Crystal record: V2W2CN (I-4m2)

This crystal was modelled from Ti2W2CN (I-4m2; itself made from Ti2N by substitution) by replacing Ti by V.

r2SCAN: meta-GGA DFT (our DFT code), gave the structure
PBEsol: plane-wave DFT (our DFT code), relaxed for itself

Computing times, on virtual CPUs of a shared AMD EPYC server
Method | k-points | One run
r2SCAN (our DFT code) | 12×12×12 | 80 s on 1 CPU
PBEsol (our DFT code) | 12×12×12 | 52 s on 1 CPU
TPSS (VASP) | 12×12×12 | not given
HSE06 (our DFT code) | 10×10×10 | 46 s on 8 CPUs
PBEsol+DMFT (w2dynamics) | 14×14×14 | not given
One run is the wall time to compute the 6-atom cell from scratch, at fixed geometry with those k-points, plus any analysis of its bands, orbitals and charges, which differs between methods. DMFT's k-points and times are for primitive cells, which can have fewer atoms, and one run covers its bands and all the iterations of its loop.

The formation energy's elemental references include diamond-cubic C. The plasma energy is the unscreened one, from the bands' slopes on the Fermi surface, which was sampled on a fine grid of its own, and not on the k-mesh. It is not the plasmon's energy, which is shifted by transitions between bands. Among metals that have been measured, Drude fits to optical data mostly come within 10% of such values for simple and noble metals. They are up to about 40% lower for transition metals and their compounds, and lower still for strongly correlated ones. The mean over directions is a root mean square. Spin-orbit coupling can matter with W: in tests on metals with 5d elements, it lowered the plasma energy by 5% typically and 17% at most. The resistivity is only the part that phonons cause in a perfect, ordered crystal, by the Boltzmann equation with harmonic phonons and no thermal expansion. In tests, half of 74 compounds measured 1.1 to 2 times r2SCAN's value, or 1.2 to 2.1 times PBEsol's, in part from their defects. A quarter measured more, carbides often several times as much, and a few about a third less than was computed. Spin-orbit coupling is left out, and can matter with W: in tests with Ta, W, Re, Ir and Pt, leaving it out put the resistivity 4 to 36% low. The mean over directions is the inverse of the mean conductivity, and is near a polycrystal's value.

data_V2W2CN
_symmetry_space_group_name_H-M 'I-4m2'
_symmetry_Int_Tables_number 119
_cell_length_a 4.198
_cell_length_b 4.198
_cell_length_c 7.722
_cell_angle_alpha 90
_cell_angle_beta 90
_cell_angle_gamma 90
loop_
_atom_site_label
_atom_site_fract_x
_atom_site_fract_y
_atom_site_fract_z
C1 0 0.5 0.25
N1 0 0 0
V1 0.5 0 0.0141
W1 0 0 0.2656

Method | Formation energy (eV/atom) | Volume per atom (Å³) | Resistivity from phonons at 300 K (mean over directions), in μΩ cm | Drude plasma energy (mean over directions), in eV
r2SCAN | −0.421 | 11.34 | 26.7 | 4.42
PBEsol | −0.452 | 11.21 | 24.4 | 4.42

It has no band gap in r2SCAN, and the states at the Fermi level are mainly V d and W d. It has none in HSE06 either. Dynamical mean-field theory (PBEsol+DMFT in w2dynamics; U = 5.8 eV and J = 0.64 eV on V d; a static U of 6 eV on N p) describes the paramagnet at 600 K. Such results depend on U and J, and some true Mott insulators stay metals. The paramagnet is a Fermi liquid. It has a mass enhancement of 1.2 and no large unscreened d moment.

At 0 K, r2SCAN finds no imaginary vibration in a supercell of 384 atoms.